Relaxed structures: Zr4VCN4

Films of Zr4VCN4 with (110) faces were cut to different thicknesses. Each has the bulk's composition, and bare surfaces. The in-plane lattice was held at the bulk's, and all atoms relaxed.

Zr4VCN4 (I4mm), spin-polarized, relaxed in PBEsol:
{"group": "I4mm", "cell": {"a": 3.194, "c": 22.38}, "sites": [["C", "2a", 0, 0, 0.2053], ["N", "2a", 0, 0, 0.3958], ["N", "2a", 0, 0, 0.6], ["N", "2a", 0, 0, 0.8005], ["N", "2a", 0, 0, 0.9991], ["V", "2a", 0, 0, 0.2982], ["Zr", "2a", 0, 0, 0.1025], ["Zr", "2a", 0, 0, 0.4983], ["Zr", "2a", 0, 0, 0.7054], ["Zr", "2a", 0, 0, 0.895]]}

The (110) surface of Zr4VCN4 (I4mm), 4.5 Å film, spin-polarized, relaxed in r2SCAN:
20
Lattice="11.5363 -0.007 0 -0.906 4.4883 0 0 0 15.2586" pbc="T T F"
C 6.599 1.332 6.509
N -0.43 2.249 6.525
N 3.96 3.135 6.51
Zr 6.091 3.565 6.515
N 8.426 4.036 6.506
Zr 0.023 0.005 6.56
N 2.255 0.455 6.57
Zr 8.805 1.777 6.556
Zr 1.882 2.715 6.551
V 4.458 0.9 6.708
V 4.005 3.144 8.551
N 0.023 0.005 8.734
Zr 2.335 0.471 8.707
N 4.413 0.891 8.748
Zr 6.544 1.321 8.743
Zr -0.43 2.249 8.698
N 1.802 2.699 8.689
C 6.147 3.576 8.75
Zr 8.352 4.021 8.703
N 8.879 1.792 8.752

The (110) surface of Zr4VCN4 (I4mm), 4.5 Å film, spin-polarized, relaxed in PBEsol:
20
Lattice="11.4155 0.0001 0 -0.8938 4.4278 0 0 0 15.2586" pbc="T T F"
N 2.283 0.461 6.521
C 6.448 1.302 6.499
N -0.428 2.218 6.489
Zr 6.044 3.524 6.512
N 8.334 3.986 6.467
Zr 0.033 0.007 6.578
Zr 8.719 1.76 6.578
Zr 1.837 2.675 6.569
N 3.943 3.1 6.567
V 4.427 0.894 6.753
V 3.98 3.107 8.506
Zr 2.284 0.461 8.69
N 4.39 0.886 8.691
Zr 6.491 1.31 8.747
Zr -0.413 2.221 8.681
N 1.836 2.675 8.738
Zr 8.272 3.974 8.681
N 0.019 0.004 8.769
N 8.781 1.772 8.791
C 6.001 3.515 8.759

The (110) surface of Zr4VCN4 (I4mm), 6.8 Å film, spin-polarized, relaxed in r2SCAN:
30
Lattice="11.5363 -0.007 0 -0.906 4.4883 0 0 0 17.5173" pbc="T T F"
C 6.553 1.323 6.424
N -0.427 2.249 6.417
N 8.453 4.042 6.435
N 2.294 0.463 6.461
Zr 6.057 3.558 6.541
Zr 0.032 0.006 6.595
Zr 8.8 1.776 6.563
Zr 1.896 2.718 6.62
N 3.96 3.135 6.601
V 4.453 0.899 6.835
N 11.535 -0.007 8.759
Zr 2.232 0.451 8.759
N 4.423 0.893 8.759
Zr 6.61 1.334 8.759
N 8.842 1.785 8.759
Zr -0.445 2.246 8.759
N 1.856 2.71 8.759
V 4.021 3.147 8.759
C 6.144 3.576 8.759
Zr 8.386 4.028 8.759
V 4.453 0.899 10.683
Zr 0.032 0.006 10.923
Zr 1.896 2.718 10.897
N 3.96 3.135 10.916
Zr 8.8 1.776 10.955
Zr 6.057 3.558 10.976
N 2.294 0.463 11.056
C 6.553 1.323 11.093
N -0.427 2.249 11.1
N 8.453 4.042 11.082

The (110) surface of Zr4VCN4 (I4mm), 6.8 Å film, spin-polarized, relaxed in PBEsol:
30
Lattice="11.4155 0.0001 0 -0.8938 4.4278 0 0 0 17.5173" pbc="T T F"
C 6.44 1.3 6.443
N -0.429 2.217 6.412
N 8.351 3.99 6.431
N 2.29 0.462 6.468
Zr 0.022 0.004 6.605
Zr 8.722 1.761 6.58
Zr 1.864 2.68 6.639
N 3.928 3.097 6.611
Zr 6.009 3.517 6.557
V 4.425 0.893 6.864
N 0 0 8.759
Zr 2.226 0.449 8.759
N 4.388 0.886 8.759
Zr 6.542 1.32 8.759
N 8.76 1.768 8.759
Zr -0.422 2.219 8.759
N 1.855 2.678 8.759
V 3.986 3.109 8.759
C 6.055 3.526 8.759
Zr 8.287 3.977 8.759
V 4.425 0.893 10.654
Zr 0.022 0.004 10.912
Zr 8.722 1.761 10.937
Zr 1.864 2.68 10.878
N 3.928 3.097 10.907
N 2.29 0.462 11.049
Zr 6.009 3.517 10.96
C 6.44 1.3 11.075
N -0.429 2.217 11.105
N 8.351 3.99 11.087

The (110) surface of Zr4VCN4 (I4mm), 9.0 Å film, spin-polarized, relaxed in r2SCAN:
40
Lattice="11.5363 -0.007 0 -0.906 4.4883 0 0 0 19.7759" pbc="T T F"
C 6.603 1.333 6.404
N 2.255 0.455 6.508
Zr 8.79 1.774 6.534
N -0.416 2.252 6.46
N 3.959 3.135 6.546
Zr 6.077 3.562 6.507
N 8.452 4.042 6.456
Zr 0.034 0.007 6.572
Zr 1.896 2.718 6.609
V 4.46 0.9 6.725
N 0.013 0.003 8.654
N 8.84 1.784 8.652
N 1.849 2.709 8.695
V 4.015 3.146 8.716
C 6.136 3.574 8.686
Zr 2.311 0.466 8.812
N 4.406 0.889 8.791
Zr 6.538 1.32 8.766
Zr -0.45 2.245 8.817
Zr 8.369 4.025 8.789
Zr 0.003 0.001 10.959
Zr 8.822 1.781 10.987
Zr 1.858 2.711 10.964
N 3.953 3.134 10.985
Zr 6.085 3.564 11.01
N 2.302 0.465 11.081
V 4.468 0.902 11.06
C 6.589 1.33 11.089
N -0.44 2.247 11.122
N 8.387 4.029 11.124
V 4.007 3.144 13.051
Zr 2.349 0.474 13.167
N 4.412 0.891 13.23
Zr -0.419 2.251 13.204
Zr 8.337 4.018 13.242
N 0.037 0.007 13.316
Zr 6.53 1.318 13.269
N 8.905 1.797 13.32
N 1.802 2.699 13.268
C 6.15 3.577 13.372

The (110) surface of Zr4VCN4 (I4mm), 9.0 Å film, spin-polarized, relaxed in PBEsol:
40
Lattice="11.4155 0.0001 0 -0.8938 4.4278 0 0 0 19.7759" pbc="T T F"
C 6.443 1.3 6.448
N 2.297 0.464 6.507
N -0.416 2.22 6.471
Zr 5.991 3.513 6.544
N 8.344 3.988 6.472
Zr 0.045 0.009 6.594
Zr 8.697 1.755 6.558
Zr 1.879 2.683 6.649
N 3.928 3.097 6.728
V 4.399 0.888 6.912
N 8.764 1.769 8.665
N 1.859 2.679 8.719
C 6.049 3.525 8.699
N 10.516 4.427 8.681
Zr 2.242 0.453 8.818
N 4.385 0.885 8.834
Zr 6.516 1.315 8.788
Zr -0.432 2.217 8.812
Zr 8.286 3.977 8.79
V 4.013 3.114 8.907
V 4.46 0.9 10.869
N 3.938 3.099 10.942
Zr 0.015 0.003 10.964
Zr 8.732 1.763 10.985
Zr 1.795 2.667 10.958
Zr 6.069 3.529 10.987
N 2.306 0.465 11.057
C 6.495 1.311 11.077
N 10.963 2.213 11.095
N 8.317 3.983 11.111
V 3.952 3.102 12.864
N 4.374 0.883 13.048
Zr 2.325 0.469 13.127
Zr 6.437 1.299 13.232
Zr -0.402 2.223 13.182
Zr 8.25 3.969 13.218
N 0.031 0.006 13.304
N 8.79 1.774 13.304
N 1.85 2.678 13.269
C 5.996 3.514 13.328
